Relaxed structures: ZrAuGe2

In ZrAuGe2, one Au atom in 8 was replaced by Li or Pd. All runs used one cell of 32 atoms, in which the atoms and the lattice relaxed.

ZrAuGe2 (P4/mmm), relaxed in HSE06:
{"group": "P4/mmm", "cell": {"a": 4.325, "c": 3.799}, "sites": [["Au", "1c", 0.5, 0.5, 0], ["Ge", "2e", 0, 0.5, 0.5], ["Zr", "1a", 0, 0, 0]]}

Li substituting for Au in ZrAuGe2 (P4/mmm), 1 in 8, relaxed in r2SCAN:
{"group": "I4/mmm", "cell": {"a": 8.647, "c": 15.221}, "sites": [["Au", "2a", 0, 0, 0], ["Au", "4c", 0, 0.5, 0], ["Au", "4d", 0, 0.5, 0.25], ["Au", "4e", 0, 0, 0.2512], ["Ge", "16n", 0, 0.2443, 0.3767], ["Ge", "16n", 0, 0.2534, 0.1257], ["Li", "2b", 0, 0, 0.5], ["Zr", "8f", 0.25, 0.25, 0.25], ["Zr", "8h", 0.2472, 0.2472, 0]]}

Li substituting for Au in ZrAuGe2 (P4/mmm), 1 in 8, relaxed in PBEsol:
{"group": "I4/mmm", "cell": {"a": 8.585, "c": 15.056}, "sites": [["Au", "2a", 0, 0, 0], ["Au", "4c", 0, 0.5, 0], ["Au", "4d", 0, 0.5, 0.25], ["Au", "4e", 0, 0, 0.2508], ["Ge", "16n", 0, 0.2452, 0.3764], ["Ge", "16n", 0, 0.2525, 0.1254], ["Li", "2b", 0, 0, 0.5], ["Zr", "8f", 0.25, 0.25, 0.25], ["Zr", "8h", 0.2481, 0.2481, 0]]}

Li substituting for Au in ZrAuGe2 (P4/mmm), 1 in 8, relaxed in HSE06:
{"group": "I4/mmm", "cell": {"a": 8.618, "c": 15.235}, "sites": [["Au", "2a", 0, 0, 0], ["Au", "4c", 0, 0.5, 0], ["Au", "4d", 0, 0.5, 0.25], ["Au", "4e", 0, 0, 0.2507], ["Ge", "16n", 0, 0.2449, 0.3763], ["Ge", "16n", 0, 0.253, 0.1253], ["Li", "2b", 0, 0, 0.5], ["Zr", "8f", 0.25, 0.25, 0.25], ["Zr", "8h", 0.2481, 0.2481, 0]]}

Pd substituting for Au in ZrAuGe2 (P4/mmm), 1 in 8, relaxed in r2SCAN:
{"group": "I4/mmm", "cell": {"a": 8.67, "c": 15.122}, "sites": [["Au", "2a", 0, 0, 0], ["Au", "4c", 0, 0.5, 0], ["Au", "4d", 0, 0.5, 0.25], ["Au", "4e", 0, 0, 0.249], ["Ge", "16n", 0, 0.2392, 0.3789], ["Ge", "16n", 0, 0.2532, 0.1265], ["Pd", "2b", 0, 0, 0.5], ["Zr", "8f", 0.25, 0.25, 0.25], ["Zr", "8h", 0.2447, 0.2447, 0]]}

Pd substituting for Au in ZrAuGe2 (P4/mmm), 1 in 8, relaxed in PBEsol:
{"group": "I4/mmm", "cell": {"a": 8.601, "c": 14.974}, "sites": [["Au", "2a", 0, 0, 0], ["Au", "4c", 0, 0.5, 0], ["Au", "4d", 0, 0.5, 0.25], ["Au", "4e", 0, 0, 0.2492], ["Ge", "16n", 0, 0.2408, 0.3786], ["Ge", "16n", 0, 0.2528, 0.1263], ["Pd", "2b", 0, 0, 0.5], ["Zr", "8f", 0.25, 0.25, 0.25], ["Zr", "8h", 0.2454, 0.2454, 0]]}

Pd substituting for Au in ZrAuGe2 (P4/mmm), 1 in 8, relaxed in HSE06:
{"group": "I4/mmm", "cell": {"a": 8.64, "c": 15.145}, "sites": [["Au", "2b", 0, 0, 0.5], ["Au", "4c", 0, 0.5, 0], ["Au", "4d", 0, 0.5, 0.25], ["Au", "4e", 0, 0, 0.2511], ["Ge", "16n", 0, 0.2402, 0.1216], ["Ge", "16n", 0, 0.2526, 0.3739], ["Pd", "2a", 0, 0, 0], ["Zr", "8f", 0.25, 0.25, 0.25], ["Zr", "8h", 0.2457, 0.2457, 0.5]]}
